Trigonal AuNiIn2 from first principles

This crystal was built from AuCuIn2 (P3m1; itself made from Cu by substitution) by replacing Cu by Ni.

How was it computed?
We optimised the atoms and lattice with plane-wave PBEsol in VASP, keeping the symmetry.

Computing times, on virtual CPUs of a shared Intel Xeon server
Method | k-points | One run
PBEsol (VASP) | 13×13×4 | 63 s on 1 CPU
One run is the wall time to compute the 4-atom cell from scratch, at fixed geometry with those k-points, plus any analysis of its bands, orbitals and charges, which differs between methods.

A machine-learned potential finds that this structure, once disturbed, distorts and gains at least 139 meV per atom. In a related crystal, the mean Fermi velocity still moved on a denser k-mesh. The properties listed below are for a state with no moment on Ni. The Fermi velocity is from interpolated bands, which at times puts it 10 to 20% too low. The density of states is a broadened average over interpolated bands, and can be 20% or more from the value at the Fermi level itself.

Where are the atoms?
The crystal is trigonal, P3m1 (No. 156), with a = 3.234 Å, c = 8.333 Å. Its sites are Ni 1a (0, 0, 0.993); In 1b (1/3, 2/3, 0.205), 1a (0, 0, 0.521); Au 1c (2/3, 1/3, 0.780).

What does the calculation predict?
Method | Formation energy (eV/atom) | Volume per atom (Å³) | Density of states at E_F (states/eV per atom) | Mean Fermi velocity (10⁵ m/s)
PBEsol | 0.092 | 18.87 | 0.50 | 5.4

It has no band gap in PBEsol. The machine-learned potential MACE-MPA-0 has no result, as its cell changes shape by over a third as it relaxes.

What is known of its stability?
In PBEsol it is unstable against its elements.